Relaxed structures: Nb2AsP

One point defect at a time was put into Nb2AsP: Nb vacancy (site 1 of 4); P-on-Nb antisite (site 1 of 4). The perfect cell has 24 atoms. Its lattice was held, and the atoms relaxed.

Nb2AsP (P1), relaxed in r2SCAN (VASP):
24
Lattice="-1.901 3.3885 6.5449 -6.0393 -5.0827 0.0053 6.0393 -5.0827 -0.0053" pbc="T T T"
Nb 2.81 -5.083 0.748
Nb -3.23 -6.777 0.753
Nb -3.23 -3.389 0.753
Nb -0.489 -8.471 1.57
Nb -0.489 -5.083 1.57
Nb -0.489 -1.694 1.57
As 1.396 -6.777 2.183
As -4.644 -5.083 2.188
As 1.396 -3.389 2.183
As -1.873 -6.777 3.011
As -1.873 -3.388 3.011
As -1.873 0 3.011
Nb 1.806 -5.082 4.161
Nb -4.234 -3.388 4.167
Nb 1.806 -1.694 4.161
Nb -1.418 -5.082 4.965
Nb -1.418 -1.694 4.965
Nb -1.418 1.694 4.965
P 0.433 -3.389 5.462
P -5.607 -1.694 5.467
P 0.433 0 5.462
P -2.819 -3.388 6.264
P 3.221 -1.694 6.259
P -2.819 0 6.264

Nb2AsP (P1), relaxed in PBEsol (VASP):
24
Lattice="-1.8926 3.3707 6.5153 -5.9558 -5.0561 0.0218 5.9558 -5.0561 -0.0218" pbc="T T T"
Nb 2.766 -5.057 0.734
Nb -3.19 -6.742 0.756
Nb -3.19 -3.371 0.756
Nb -0.488 -8.427 1.561
Nb -0.488 -5.056 1.561
Nb -0.488 -1.685 1.561
As 1.378 -6.742 2.169
As -4.578 -5.056 2.191
As 1.378 -3.371 2.169
As -1.851 -6.741 3
As -1.851 -3.371 3
As -1.851 0 3
Nb 1.764 -5.056 4.133
Nb 1.764 -1.685 4.133
Nb -4.191 -3.371 4.155
Nb -1.417 -5.056 4.942
Nb -1.417 -1.685 4.942
Nb -1.417 1.686 4.942
P 0.411 -3.371 5.433
P 0.411 0 5.433
P -5.545 -1.685 5.455
P -2.793 -3.371 6.24
P 3.163 -1.685 6.219
P -2.793 0 6.24

A neutral Nb vacancy (site 1 of 4) in Nb2AsP (P1), 24-atom cell, relaxed in r2SCAN (VASP):
23
Lattice="-1.901 3.3885 6.5449 -6.0393 -5.0827 0.0053 6.0393 -5.0827 -0.0053" pbc="T T T"
Nb -3.212 -6.777 0.724
Nb 2.843 -5.08 0.738
Nb -3.213 -3.39 0.739
Nb -0.505 -1.701 1.534
Nb -0.504 -8.474 1.579
Nb -0.515 -5.073 1.587
As 1.406 -6.761 2.199
As -4.654 -5.097 2.196
As 1.399 -3.389 2.163
As -1.906 -6.779 3.003
As -1.867 -3.35 3.015
As -1.84 -0.046 3.018
Nb 1.832 -5.035 4.185
Nb -4.21 -3.441 4.195
Nb 1.796 -1.694 4.186
Nb -1.419 -5.077 4.954
Nb -1.423 1.696 4.959
P 0.4 -3.43 5.442
P -5.602 -1.692 5.436
P 0.387 0.04 5.461
P 3.212 -1.68 6.247
P -2.791 -3.378 6.306
P -2.808 -0.021 6.282

A neutral Nb vacancy (site 1 of 4) in Nb2AsP (P1), 24-atom cell, relaxed in PBEsol (VASP):
23
Lattice="-1.8926 3.3707 6.5153 -5.9558 -5.0561 0.0218 5.9558 -5.0561 -0.0218" pbc="T T T"
Nb -3.172 -6.742 0.719
Nb 2.787 -5.059 0.727
Nb -3.169 -3.365 0.744
Nb -0.493 -1.694 1.514
Nb -0.503 -8.431 1.569
Nb -0.511 -5.042 1.593
As 1.388 -3.368 2.15
As 1.384 -6.732 2.198
As -4.577 -5.066 2.188
As -1.891 -6.744 2.987
As -1.838 -3.308 3.027
As -1.809 -0.068 3.03
Nb 1.789 -5.006 4.157
Nb -4.169 -3.425 4.186
Nb 1.743 -1.685 4.151
Nb -1.424 -5.06 4.93
Nb -1.429 1.695 4.935
P 0.356 -3.397 5.411
P -5.538 -1.68 5.421
P 0.343 0.022 5.425
P 3.146 -1.669 6.208
P -2.761 -0.046 6.244
P -2.745 -3.342 6.269

A neutral P-on-Nb antisite (site 1 of 4) in Nb2AsP (P1), 24-atom cell, spin-polarized, relaxed in r2SCAN (VASP):
24
Lattice="-1.901 3.3885 6.5449 -6.0393 -5.0827 0.0053 6.0393 -5.0827 -0.0053" pbc="T T T"
Nb -3.214 -6.774 0.687
Nb 2.76 -5.069 0.705
Nb -3.206 -3.408 0.707
Nb -0.509 -1.684 1.54
Nb -0.501 -8.488 1.56
Nb -0.49 -5.069 1.608
As -4.641 -5.108 2.146
As 1.412 -6.8 2.175
As 1.398 -3.338 2.171
As -1.882 -6.787 2.957
As -1.852 -3.338 2.999
As -1.868 -0.03 2.972
Nb 1.815 -5.056 4.115
Nb -4.214 -3.428 4.121
Nb 1.846 -1.685 4.117
Nb -1.407 -5.122 4.917
Nb -1.413 1.735 4.914
P 0.412 -3.417 5.389
P -5.587 -1.699 5.4
P 0.393 0.026 5.384
P -1.437 -1.696 5.815
P -2.816 -3.474 6.25
P 3.204 -1.687 6.228
P -2.824 0.073 6.236

A neutral P-on-Nb antisite (site 1 of 4) in Nb2AsP (P1), 24-atom cell, spin-polarized, relaxed in PBEsol (VASP):
24
Lattice="-1.8926 3.3707 6.5153 -5.9558 -5.0561 0.0218 5.9558 -5.0561 -0.0218" pbc="T T T"
Nb -3.183 -6.744 0.687
Nb 2.729 -5.044 0.707
Nb -3.17 -3.38 0.715
Nb -0.501 -1.672 1.53
Nb -0.499 -8.448 1.557
Nb -0.488 -5.043 1.577
As -4.567 -5.076 2.145
As 1.392 -6.76 2.168
As 1.381 -3.33 2.154
As -1.862 -6.75 2.939
As -1.823 -3.302 3.009
As -1.831 -0.05 2.998
Nb 1.773 -5.023 4.091
Nb -4.174 -3.42 4.111
Nb 1.802 -1.677 4.089
Nb -1.409 -5.099 4.893
Nb -1.416 1.732 4.894
P 0.351 0.004 5.346
P 0.37 -3.378 5.354
P -5.522 -1.686 5.384
P -1.408 -1.694 5.75
P -2.798 -3.47 6.225
P 3.143 -1.674 6.191
P -2.804 0.083 6.212
